Relaxed structures: In2TeS

In In2TeS, every In atom was replaced by Ga, Hg or Pb. Each began in the structure of In2TeS, and the atoms and the lattice relaxed within its symmetry.

In2TeS (P4/mmm), unstable to distortion according to a learned potential, relaxed in PBE (GPAW) (doubtful):
{"group": "P4/mmm", "cell": {"a": 3.591, "c": 7.855}, "sites": [["In", "2g", 0, 0, 0.2885], ["S", "1d", 0.5, 0.5, 0.5], ["Te", "1c", 0.5, 0.5, 0]]}

Ga2TeS (P4/mmm), unstable to distortion according to a learned potential, relaxed in PBE (GPAW):
{"group": "P4/mmm", "cell": {"a": 3.318, "c": 8.16}, "sites": [["Ga", "2g", 0, 0, 0.3118], ["S", "1d", 0.5, 0.5, 0.5], ["Te", "1c", 0.5, 0.5, 0]]}

Hg2TeS (P4/mmm), unstable to distortion according to a learned potential, relaxed in PBE (GPAW) (doubtful):
{"group": "P4/mmm", "cell": {"a": 3.49, "c": 8.015}, "sites": [["Hg", "2g", 0, 0, 0.2963], ["S", "1d", 0.5, 0.5, 0.5], ["Te", "1c", 0.5, 0.5, 0]]}

Pb2TeS (P4/mmm), unstable to distortion according to a learned potential, relaxed in PBE (GPAW) (doubtful):
{"group": "P4/mmm", "cell": {"a": 3.776, "c": 7.81}, "sites": [["Pb", "2g", 0, 0, 0.2763], ["S", "1d", 0.5, 0.5, 0.5], ["Te", "1c", 0.5, 0.5, 0]]}

Hg2TeS (P4/mmm), held on the lattice of In2TeS, relaxed in PBE (GPAW) (doubtful):
{"group": "P4/mmm", "cell": {"a": 3.59, "c": 7.857}, "sites": [["Hg", "2g", 0, 0, 0.2956], ["S", "1d", 0.5, 0.5, 0.5], ["Te", "1c", 0.5, 0.5, 0]]}
